Relaxed structures: Cd2STe

Biaxial strain was applied to Cd2STe in the (110) plane. Positive strain is tensile. Indices refer to the conventional cell of the ordered crystal (P-4m2). On the cubic axes of the simpler crystal in which S and Te aren't told apart, (110) is of the type {100}. The atoms and the rest of the lattice relaxed, so that the only stress is the imposed one.

Cd2STe (P-4m2), +0.5% biaxial strain in the (110) plane, relaxed in PBE (VASP):
{"group": "C222", "cell": {"a": 6.245, "b": 6.318, "c": 6.284}, "sites": [["Cd", "4k", 0.25, 0.25, 0.2213], ["S", "2b", 0, 0.5, 0], ["Te", "2d", 0, 0, 0.5]]}

Cd2STe (P-4m2), +1% biaxial strain in the (110) plane, relaxed in PBE (VASP):
{"group": "C222", "cell": {"a": 6.203, "b": 6.35, "c": 6.315}, "sites": [["Cd", "4k", 0.25, 0.25, 0.2214], ["S", "2b", 0, 0.5, 0], ["Te", "2d", 0, 0, 0.5]]}

Cd2STe (P-4m2), +1.5% biaxial strain in the (110) plane, relaxed in PBE (VASP):
{"group": "C222", "cell": {"a": 6.16, "b": 6.381, "c": 6.346}, "sites": [["Cd", "4k", 0.25, 0.25, 0.2216], ["S", "2b", 0, 0.5, 0], ["Te", "2d", 0, 0, 0.5]]}

Cd2STe (P-4m2), +1.5% biaxial strain in the (110) plane, other dimensions held, relaxed in PBE (VASP):
{"group": "C222", "cell": {"a": 6.287, "b": 6.381, "c": 6.346}, "sites": [["Cd", "4k", 0.25, 0.25, 0.2218], ["S", "2b", 0, 0.5, 0], ["Te", "2d", 0, 0, 0.5]]}
